Computed properties of BaCo3Pb2 (P6/mmm)

BaCo3Pb2 was modelled from BaRh3Sn2 (P6/mmm) by replacing Sn by Pb, then replacing Rh by Co.

PBEsol: plane-wave DFT (our DFT code), gave the structure
PET-OMat-S: machine-learned potential, relaxed for itself
r2SCAN: meta-GGA DFT (VASP), at the PBEsol geometry

Computing times, on virtual CPUs of a shared AMD EPYC server
Method | k-points | One run
PBEsol (our DFT code) | 7×7×9 | 49 s on 1 CPU
r2SCAN (VASP) | 7×7×9 | not given
OFR2 (VASP) | 7×7×9 | not given
HSE06 (our DFT code) | 7×7×9 | 45 s on 16 CPUs
HISS (our DFT code) | 7×7×9 | 36 s on 16 CPUs
PET-OMat-S | n/a | under 1 s on 1 CPU
PBEsol+DMFT (w2dynamics) | 8×6×6 | not given
One run is the wall time to compute the 6-atom cell from scratch, at fixed geometry with those k-points, plus any analysis of its bands, orbitals and charges, which differs between methods. DMFT's k-points and times are for primitive cells, which can have fewer atoms, and one run covers its bands and all the iterations of its loop.

A machine-learned potential finds that this structure, once disturbed, distorts and gains at least 59 meV per atom. The density of states is a broadened average over interpolated bands, and can be 20% or more from the value at the Fermi level itself. The spins were started parallel, and another order may lie lower.

Property | Method and value
Formation energy (eV/atom) | PBEsol gives 0.328, PET-OMat-S gives 0.343
Spin moment per atom (μB) | PBEsol gives 0.14, r2SCAN gives 0.53
Volume per atom (Å³) | PBEsol gives 19.65, PET-OMat-S gives 21.04
Bulk modulus (GPa) | PBEsol gives 90, PET-OMat-S gives 59
Density of states within 0.4 eV of E_F (states/eV per atom) | PBEsol gives 1.33, r2SCAN gives 0.87

It has no band gap in PBEsol, and the states at the Fermi level are mainly Co d. With 10×10×12 k-points in place of 7×7×9, PBEsol gives a spin moment per atom of 0.09 μB. Dynamical mean-field theory (PBEsol+DMFT in w2dynamics; U = 7.3 eV and J = 0.88 eV on Co d) describes the paramagnet at 600 K. Such results depend on U and J. The paramagnet is a Fermi liquid. It has a mass enhancement of 2.2 and no large unscreened d moment.

At 0 K, PBEsol finds it unstable, with imaginary vibration at the zone centre (down to 33i cm⁻¹), though the hybrid HSE06 in our DFT code finds no imaginary vibration at the zone centre. In PBEsol it is unstable against its elements.

data_BaCo3Pb2
_symmetry_space_group_name_H-M 'P6/mmm'
_symmetry_Int_Tables_number 191
_cell_length_a 5.862
_cell_length_b 5.862
_cell_length_c 3.962
_cell_angle_alpha 90
_cell_angle_beta 90
_cell_angle_gamma 120
loop_
_atom_site_label
_atom_site_fract_x
_atom_site_fract_y
_atom_site_fract_z
Co1 0 0.5 0.5
Pb1 0.3333 0.6667 0
Ba1 0 0 0